Relaxed structures: Sc6Ir5Pt

One point defect at a time was put into Sc6Ir5Pt: Sc vacancy (next to 7 Ir, 1 Pt and 6 Sc); Ir vacancy (site 2 of 3). The perfect cell has 36 atoms. Its lattice was held, and the atoms relaxed.

A neutral Sc vacancy (next to 7 Ir, 1 Pt and 6 Sc) in Sc6Ir5Pt (Cmmm), 36-atom cell, relaxed in r2SCAN:
35
Lattice="-4.4488 0 6.762 6.6732 -6.6769 0 6.6732 6.6769 0" pbc="T T T"
Ir 6.655 -4.465 0.039
Ir 8.894 -2.224 0.031
Ir 6.66 0.012 0.035
Ir 11.135 0.014 0.027
Ir 4.468 2.208 0.025
Sc 0.092 -0.095 1.648
Sc 4.342 -4.331 1.684
Sc 6.649 -2.243 1.686
Sc 4.357 -0.093 1.662
Sc 8.897 0.025 1.66
Sc 2.225 2.218 1.677
Sc 6.78 2.347 1.668
Sc 4.474 4.434 1.671
Pt 4.47 -6.662 3.336
Pt 6.653 0.022 3.346
Ir 4.466 2.209 3.346
Ir 2.224 -4.454 3.438
Ir 6.657 -4.474 3.356
Ir -0.002 -2.223 3.423
Ir 4.449 -2.223 3.439
Ir 8.903 -2.223 3.353
Pt 2.225 -0.02 3.418
Sc 4.448 -4.446 5.109
Sc 2.217 -2.241 5.098
Sc 6.674 -2.24 5.085
Sc -0.002 -0.004 5.105
Sc 4.452 0.003 5.123
Sc 8.897 0.009 5.083
Sc 2.226 2.229 5.063
Sc 6.673 2.242 5.089
Sc 4.455 4.437 5.085
Ir 0 -2.222 6.724
Ir -2.225 0.003 6.714
Ir 4.448 2.224 6.71
Ir 2.224 4.453 6.701

A neutral Sc vacancy (next to 7 Ir, 1 Pt and 6 Sc) in Sc6Ir5Pt (Cmmm), 36-atom cell, relaxed in PBEsol:
35
Lattice="-4.4151 0 6.7189 6.6226 -6.6276 0 6.6226 6.6276 0" pbc="T T T"
Ir 6.604 -4.432 0.04
Ir 8.827 -2.208 0.032
Ir 6.609 0.013 0.036
Ir 11.051 0.015 0.027
Ir 4.434 2.192 0.025
Sc 0.089 -0.093 1.638
Sc 4.309 -4.3 1.674
Sc 6.596 -2.226 1.677
Sc 4.326 -0.09 1.652
Sc 8.83 0.027 1.651
Sc 2.208 2.199 1.667
Sc 6.727 2.328 1.659
Sc 4.442 4.402 1.66
Pt 4.436 -6.611 3.314
Ir 6.606 -4.441 3.334
Ir 8.835 -2.206 3.33
Pt 6.603 0.023 3.325
Ir 4.433 2.191 3.324
Ir 2.207 -4.416 3.413
Ir 0.005 -2.205 3.397
Ir 4.41 -2.205 3.415
Pt 2.208 -0.028 3.391
Sc 2.209 2.212 5.029
Sc 4.421 4.405 5.044
Sc 4.414 -4.413 5.075
Sc 2.2 -2.224 5.071
Sc 6.623 -2.224 5.052
Sc -0.002 -0.005 5.071
Sc 4.418 0.003 5.089
Sc 8.83 0.008 5.05
Sc 6.622 2.226 5.056
Ir -0.008 -2.205 6.686
Ir -2.208 -0.003 6.675
Ir 4.414 2.215 6.67
Ir 2.213 4.42 6.662

A neutral Ir vacancy (site 2 of 3) in Sc6Ir5Pt (Cmmm), 36-atom cell, relaxed in r2SCAN:
35
Lattice="-4.4488 0 6.762 6.6732 -6.6769 0 6.6732 6.6769 0" pbc="T T T"
Ir 6.662 -4.453 0.011
Ir 4.447 -2.226 0.005
Ir 8.898 -2.215 0
Ir 2.224 -0.011 0
Ir 11.12 0 0.005
Sc 8.897 0.042 1.633
Sc 6.714 2.24 1.638
Sc 4.411 -4.438 1.664
Sc 2.225 -2.281 1.653
Sc 6.675 -2.236 1.687
Sc 0.001 -0.005 1.669
Sc 4.449 -0.002 1.655
Sc 2.226 2.241 1.673
Sc 4.448 4.44 1.673
Ir 4.443 -2.21 3.392
Ir 8.904 -2.21 3.37
Pt 2.231 -0.014 3.369
Pt 6.673 0.012 3.381
Ir 0 2.224 3.381
Ir 4.465 2.223 3.358
Ir 8.881 2.223 3.404
Ir 6.673 4.443 3.381
Pt 4.443 6.663 3.393
Sc 4.447 -4.436 5.089
Sc 2.225 -2.237 5.089
Sc 6.672 -2.236 5.075
Sc -0.001 -0.005 5.093
Sc 4.449 0.042 5.129
Sc 8.898 -0.002 5.107
Sc 2.262 2.239 5.098
Sc 6.633 2.24 5.124
Sc 4.448 4.396 5.109
Ir 2.227 0 6.757
Ir 0.011 2.224 6.751
Ir 2.227 4.451 6.757

A neutral Ir vacancy (site 2 of 3) in Sc6Ir5Pt (Cmmm), 36-atom cell, relaxed in PBEsol:
35
Lattice="-4.4151 0 6.7189 6.6226 -6.6276 0 6.6226 6.6276 0" pbc="T T T"
Ir 6.61 -4.42 0.012
Ir 4.417 -2.206 0.005
Ir 8.83 -2.198 0
Ir 2.208 -0.011 0
Ir 11.039 -0.004 0.005
Sc 2.208 -2.267 1.642
Sc 4.415 -0.003 1.646
Sc 8.83 0.044 1.622
Sc 6.666 2.224 1.625
Sc 4.376 -4.405 1.654
Sc 6.624 -2.219 1.678
Sc 0.001 -0.005 1.66
Sc 2.209 2.224 1.664
Sc 4.415 4.407 1.664
Ir 8.837 -2.193 3.349
Pt 2.215 -0.013 3.347
Ir 4.432 2.206 3.33
Ir 2.19 -4.422 3.389
Ir 4.408 -2.193 3.37
Pt 6.623 0.015 3.359
Ir 0 2.206 3.359
Ir 6.623 4.409 3.359
Pt 4.408 6.614 3.372
Sc 6.621 -2.219 5.041
Sc 4.414 -4.403 5.055
Sc 2.208 -2.22 5.055
Sc -0.001 -0.005 5.059
Sc 4.415 0.044 5.097
Sc 8.83 -0.003 5.073
Sc 2.247 2.223 5.065
Sc 6.58 2.224 5.094
Sc 4.414 4.361 5.077
Ir 2.206 -0.004 6.714
Ir 0.012 2.208 6.707
Ir 2.206 4.422 6.714
